Crystal record: Hf4O4TeS3 (Pmm2)

Hf4O4TeS3 was built from ZrOTe (P4/nmm) by replacing 75% of the Te by S in an ordered pattern, then replacing Zr by Hf, then rearranging the S and Te atoms into a pattern of space group Aem2.

HSE06+D3: hybrid DFT (VASP), gave the structure
r2SCAN+D3(BJ): meta-GGA DFT (VASP), relaxed for itself
r2SCAN+rVV10: meta-GGA DFT (VASP), at the HSE06+D3 geometry

Computing times, on virtual CPUs of a shared AMD EPYC server
Method | k-points | One run
HSE06+D3 (VASP) | 2×2×2 | 13 min on 16 CPUs
r2SCAN+D3(BJ) (VASP) | 3×3×3 | 5 min on 2 CPUs
r2SCAN+rVV10 (VASP) | 3×3×3 | 5.2 min on 2 CPUs
DD-RSH-CAM (VASP) | 2×2×2 | 9.2 min on 16 CPUs
One run is the wall time to compute the 24-atom cell from scratch, at fixed geometry with those k-points, plus any analysis of its bands, orbitals and charges, which differs between methods. One run of DD-RSH-CAM (VASP) leaves out the run for its permittivity. Semilocal runs correct the energies, forces and stresses of HSE06+D3 (VASP) for a coarse k-mesh, and a single run's time leaves them out.

The cell's proportions changed by 31% as it relaxed. Spin-orbit coupling is left out of the properties listed below, though the crystal holds Te. The formation energy's elemental references include the S8 molecule. HSE06+D3 (VASP): In tests on layered crystals, this functional mostly had a layer's own lattice within 1%, but put the layers 2 to 3% too far apart. The HSE06+D3 k-mesh is coarse, which can put its gap about 0.1 eV off. In HSE06+D3 another ordering, of space group I4mm, lies 27 meV/atom lower.

{"space_group": "Pmm2 (No. 25)", "abc_angstrom": [3.562, 7.189, 6.572], "angles": [90, 90, 90], "sites": [["O", "2g", 0, 0.2527, 0.0032], ["O", "1c", 0.5, 0, 0.9992], ["O", "1d", 0.5, 0.5, 0.0062], ["Hf", "1b", 0, 0.5, 0.2017], ["Hf", "1a", 0, 0, 0.1743], ["Hf", "2h", 0.5, 0.263, 0.8167], ["S", "1b", 0, 0.5, 0.6385], ["Te", "1a", 0, 0, 0.6137], ["S", "2h", 0.5, 0.2617, 0.3634]]}

Method | Band gap (eV) | Formation energy (eV/atom) | Volume per atom (Å³) | Harmonic-mean electron mass (m_e)
HSE06+D3 | 1.35 | n/a | 14.02 | n/a
r2SCAN+D3(BJ) | 1.06 | −2.700 | 14.23 | 0.367
r2SCAN+rVV10 | 0.97 | n/a | n/a | n/a

In HSE06+D3 the valence edge is mainly Te p and S p; the conduction edge is mainly Hf d. The machine-learned potential SevenNet-0+D3(BJ) has no result, as it relaxes the crystal to another structure.